Relaxed structures: Sc3Zr

In Sc3Zr, a fraction x of the Zr atoms was replaced by Hf. Every composition used one cell of 12 atoms with 3 of these sites, and the atoms and the lattice relaxed.

Sc3Zr (I4/mmm), relaxed in r2SCAN (our DFT code):
{"group": "I4/mmm", "cell": {"a": 4.623, "c": 9.026}, "sites": [["Sc", "2a", 0, 0, 0], ["Sc", "4d", 0, 0.5, 0.25], ["Zr", "2b", 0, 0, 0.5]]}

Sc3Zr (started in I4/mmm), relaxed in PBEsol (our DFT code):
{"group": "Immm", "cell": {"a": 4.527, "b": 4.528, "c": 8.912}, "sites": [["Sc", "2a", 0, 0, 0], ["Sc", "4j", 0, 0.5, 0.2501], ["Zr", "2c", 0, 0, 0.5]]}

Sc3Zr (started in I4/mmm), relaxed in BEEF-vdW (VASP):
{"group": "Immm", "cell": {"a": 4.585, "b": 4.585, "c": 9.031}, "sites": [["Sc", "2a", 0, 0, 0], ["Sc", "4j", 0, 0.5, 0.2499], ["Zr", "2c", 0, 0, 0.5]]}

Sc3Zr (started in I4/mmm), relaxed in r2SCAN+SOC (our DFT code):
{"group": "Immm", "cell": {"a": 4.622, "b": 4.623, "c": 9.027}, "sites": [["Sc", "2a", 0, 0, 0], ["Sc", "4j", 0, 0.5, 0.25], ["Zr", "2c", 0, 0, 0.5]]}

Sc3Zr (I4/mmm), relaxed in HSE06 (our DFT code):
{"group": "I4/mmm", "cell": {"a": 4.646, "c": 9.045}, "sites": [["Sc", "2a", 0, 0, 0], ["Sc", "4d", 0, 0.5, 0.25], ["Zr", "2b", 0, 0, 0.5]]}

Sc9HfZr2 (Immm), relaxed in PBEsol (our DFT code):
{"group": "Immm", "cell": {"a": 4.521, "b": 8.909, "c": 13.555}, "sites": [["Hf", "2d", 0, 0.5, 0], ["Sc", "2a", 0, 0, 0], ["Sc", "4h", 0, 0.249, 0.5], ["Sc", "4i", 0, 0, 0.3341], ["Sc", "8l", 0, 0.2504, 0.1664], ["Zr", "4j", 0, 0.5, 0.3336]]}

Sc9HfZr2 (Immm), relaxed in BEEF-vdW (VASP):
{"group": "Immm", "cell": {"a": 4.575, "b": 9.029, "c": 13.733}, "sites": [["Hf", "2d", 0, 0.5, 0], ["Sc", "2a", 0, 0, 0], ["Sc", "4h", 0, 0.249, 0.5], ["Sc", "4i", 0, 0, 0.3341], ["Sc", "8l", 0, 0.2504, 0.1664], ["Zr", "4j", 0, 0.5, 0.3337]]}

Sc9HfZr2 (Immm), relaxed in r2SCAN+SOC (our DFT code):
{"group": "Immm", "cell": {"a": 4.607, "b": 9.039, "c": 13.838}, "sites": [["Hf", "2d", 0, 0.5, 0], ["Sc", "2a", 0, 0, 0], ["Sc", "4h", 0, 0.249, 0.5], ["Sc", "4i", 0, 0, 0.3341], ["Sc", "8l", 0, 0.2505, 0.1664], ["Zr", "4j", 0, 0.5, 0.3341]]}

Sc9HfZr2 (Immm), relaxed in HSE06 (our DFT code):
{"group": "Immm", "cell": {"a": 4.633, "b": 9.075, "c": 13.919}, "sites": [["Hf", "2d", 0, 0.5, 0], ["Sc", "2a", 0, 0, 0], ["Sc", "4h", 0, 0.2501, 0.5], ["Sc", "4i", 0, 0, 0.3334], ["Sc", "8l", 0, 0.2497, 0.1668], ["Zr", "4j", 0, 0.5, 0.3351]]}

Sc9Hf2Zr (Immm), relaxed in PBEsol (our DFT code):
{"group": "Immm", "cell": {"a": 4.511, "b": 8.906, "c": 13.536}, "sites": [["Hf", "4j", 0, 0.5, 0.3331], ["Sc", "2a", 0, 0, 0], ["Sc", "4h", 0, 0.2508, 0.5], ["Sc", "4i", 0, 0, 0.3326], ["Sc", "8l", 0, 0.2495, 0.1669], ["Zr", "2d", 0, 0.5, 0]]}

Sc9Hf2Zr (Immm), relaxed in BEEF-vdW (VASP):
{"group": "Immm", "cell": {"a": 4.565, "b": 9.028, "c": 13.709}, "sites": [["Hf", "4j", 0, 0.5, 0.3331], ["Sc", "2a", 0, 0, 0], ["Sc", "4h", 0, 0.2509, 0.5], ["Sc", "4i", 0, 0, 0.3327], ["Sc", "8l", 0, 0.2495, 0.1669], ["Zr", "2d", 0, 0.5, 0]]}

Sc9Hf2Zr (Immm), relaxed in HSE06 (our DFT code):
{"group": "Immm", "cell": {"a": 4.625, "b": 9.094, "c": 13.903}, "sites": [["Hf", "4j", 0, 0.5, 0.3323], ["Sc", "2a", 0, 0, 0], ["Sc", "4h", 0, 0.2498, 0.5], ["Sc", "4i", 0, 0, 0.3334], ["Sc", "8l", 0, 0.25, 0.1666], ["Zr", "2d", 0, 0.5, 0]]}

Sc3Hf (Immm), relaxed in r2SCAN (our DFT code):
{"group": "Immm", "cell": {"a": 4.585, "b": 4.594, "c": 9.054}, "sites": [["Hf", "2c", 0, 0, 0.5], ["Sc", "2a", 0, 0, 0], ["Sc", "4j", 0, 0.5, 0.2501]]}

Sc3Hf (Immm), relaxed in PBEsol (our DFT code):
{"group": "Immm", "cell": {"a": 4.502, "b": 4.504, "c": 8.905}, "sites": [["Hf", "2c", 0, 0, 0.5], ["Sc", "2a", 0, 0, 0], ["Sc", "4j", 0, 0.5, 0.2499]]}

Sc3Hf (Immm), relaxed in BEEF-vdW (VASP):
{"group": "Immm", "cell": {"a": 4.556, "b": 4.561, "c": 9.029}, "sites": [["Hf", "2c", 0, 0, 0.5], ["Sc", "2a", 0, 0, 0], ["Sc", "4j", 0, 0.5, 0.25]]}

Sc3Hf (Immm), relaxed in HSE06 (our DFT code):
{"group": "Immm", "cell": {"a": 4.611, "b": 4.63, "c": 9.117}, "sites": [["Hf", "2c", 0, 0, 0.5], ["Sc", "2a", 0, 0, 0], ["Sc", "4j", 0, 0.5, 0.2499]]}
